Relaxed structures: MoReS4

Hydrostatic pressure was applied to MoReS4. The atoms and the lattice relaxed at each pressure.

MoReS4 (P-6m2), at 6 GPa, relaxed in PBE+D3(BJ) (GPAW):
{"group": "P-6m2", "cell": {"a": 3.078, "c": 11.442}, "sites": [["Mo", "1e", "2/3", "1/3", 0], ["Re", "1d", "1/3", "2/3", 0.5], ["S", "2h", "1/3", "2/3", 0.1383], ["S", "2i", "2/3", "1/3", 0.361]]}
